Relaxed structures: InGa5Al2P2As6

Biaxial strain was applied to InGa5Al2P2As6 in the (001) plane. Positive strain is tensile. Indices refer to the conventional cell of the ordered crystal (Fmm2). The atoms and the rest of the lattice relaxed, so that the only stress is the imposed one.

InGa5Al2P2As6 (Fmm2), -1.5% biaxial strain in the (001) plane, relaxed in r2SCAN (VASP):
{"group": "Fmm2", "cell": {"a": 7.901, "b": 7.902, "c": 22.978}, "sites": [["Al", "4a", 0, 0, 0.4393], ["Al", "4a", 0, 0, 0.9419], ["As", "8c", 0, 0.2386, 0.1193], ["As", "8c", 0, 0.2468, 0.8783], ["As", "8d", 0.2384, 0, 0.2536], ["Ga", "4a", 0, 0, 0.1864], ["Ga", "8b", 0.25, 0.25, 0.0572], ["Ga", "8b", 0.25, 0.25, 0.3158], ["In", "4a", 0, 0, 0.6865], ["P", "8d", 0.247, 0, 0.4987]]}

InGa5Al2P2As6 (Fmm2), -1.5% biaxial strain in the (001) plane, relaxed in PBEsol (VASP):
{"group": "Fmm2", "cell": {"a": 7.892, "b": 7.893, "c": 22.961}, "sites": [["Al", "4a", 0, 0, 0.4423], ["Al", "4a", 0, 0, 0.9393], ["As", "8c", 0, 0.2384, 0.7535], ["As", "8d", 0.2386, 0, 0.6193], ["As", "8d", 0.2465, 0, 0.3781], ["Ga", "4a", 0, 0, 0.6863], ["Ga", "8b", 0.25, 0.25, 0.0572], ["Ga", "8b", 0.25, 0.25, 0.3156], ["In", "4a", 0, 0, 0.1864], ["P", "8c", 0, 0.2467, 0.999]]}

InGa5Al2P2As6 (Fmm2), -3% biaxial strain in the (001) plane, relaxed in r2SCAN (VASP):
{"group": "Fmm2", "cell": {"a": 7.781, "b": 7.781, "c": 23.284}, "sites": [["Al", "4a", 0, 0, 0.4393], ["Al", "4a", 0, 0, 0.9419], ["As", "8c", 0, 0.2387, 0.1194], ["As", "8c", 0, 0.2467, 0.8782], ["As", "8d", 0.2381, 0, 0.2536], ["Ga", "4a", 0, 0, 0.1864], ["Ga", "8b", 0.25, 0.25, 0.0573], ["Ga", "8b", 0.25, 0.25, 0.3156], ["In", "4a", 0, 0, 0.6866], ["P", "8d", 0.2469, 0, 0.4988]]}

InGa5Al2P2As6 (Fmm2), -3% biaxial strain in the (001) plane, relaxed in PBEsol (VASP):
{"group": "Fmm2", "cell": {"a": 7.772, "b": 7.773, "c": 23.28}, "sites": [["Al", "4a", 0, 0, 0.4423], ["Al", "4a", 0, 0, 0.9392], ["As", "8c", 0, 0.2381, 0.7535], ["As", "8d", 0.2386, 0, 0.6194], ["As", "8d", 0.2463, 0, 0.378], ["Ga", "4a", 0, 0, 0.6863], ["Ga", "8b", 0.25, 0.25, 0.0573], ["Ga", "8b", 0.25, 0.25, 0.3155], ["In", "4a", 0, 0, 0.1865], ["P", "8c", 0, 0.2465, 0.9991]]}

InGa5Al2P2As6 (Fmm2), -4.5% biaxial strain in the (001) plane, relaxed in r2SCAN (VASP):
{"group": "Fmm2", "cell": {"a": 7.66, "b": 7.661, "c": 23.582}, "sites": [["Al", "4a", 0, 0, 0.4392], ["Al", "4a", 0, 0, 0.9419], ["As", "8c", 0, 0.2385, 0.1194], ["As", "8c", 0, 0.2465, 0.878], ["As", "8d", 0.2381, 0, 0.2536], ["Ga", "4a", 0, 0, 0.1864], ["Ga", "8b", 0.25, 0.25, 0.0574], ["Ga", "8b", 0.25, 0.25, 0.3155], ["In", "4a", 0, 0, 0.6866], ["P", "8d", 0.2468, 0, 0.4989]]}

InGa5Al2P2As6 (Fmm2), -4.5% biaxial strain in the (001) plane, relaxed in PBEsol (VASP):
{"group": "Fmm2", "cell": {"a": 7.652, "b": 7.653, "c": 23.595}, "sites": [["Al", "4a", 0, 0, 0.4391], ["Al", "4a", 0, 0, 0.9423], ["As", "8c", 0, 0.2379, 0.2535], ["As", "8d", 0.2384, 0, 0.1194], ["As", "8d", 0.246, 0, 0.8779], ["Ga", "4a", 0, 0, 0.1864], ["Ga", "8b", 0.25, 0.25, 0.0574], ["Ga", "8b", 0.25, 0.25, 0.3155], ["In", "4a", 0, 0, 0.6865], ["P", "8c", 0, 0.2463, 0.4992]]}

InGa5Al2P2As6 (Fmm2), -4.5% biaxial strain in the (001) plane, other dimensions held, relaxed in r2SCAN (VASP):
{"group": "Fmm2", "cell": {"a": 7.66, "b": 7.661, "c": 22.668}, "sites": [["Al", "4a", 0, 0, 0.4388], ["Al", "4a", 0, 0, 0.9425], ["As", "8c", 0, 0.2382, 0.1192], ["As", "8c", 0, 0.2458, 0.8782], ["As", "8d", 0.2376, 0, 0.2537], ["Ga", "4a", 0, 0, 0.1863], ["Ga", "8b", 0.25, 0.25, 0.0572], ["Ga", "8b", 0.25, 0.25, 0.3157], ["In", "4a", 0, 0, 0.6866], ["P", "8d", 0.2461, 0, 0.4988]]}

InGa5Al2P2As6 (Fmm2), -4.5% biaxial strain in the (001) plane, other dimensions held, relaxed in PBEsol (VASP):
{"group": "Fmm2", "cell": {"a": 7.652, "b": 7.653, "c": 22.636}, "sites": [["Al", "4a", 0, 0, 0.4386], ["Al", "4a", 0, 0, 0.9431], ["As", "8c", 0, 0.2374, 0.2536], ["As", "8d", 0.2381, 0, 0.1192], ["As", "8d", 0.245, 0, 0.878], ["Ga", "4a", 0, 0, 0.1863], ["Ga", "8b", 0.25, 0.25, 0.0572], ["Ga", "8b", 0.25, 0.25, 0.3156], ["In", "4a", 0, 0, 0.6866], ["P", "8c", 0, 0.2454, 0.4991]]}
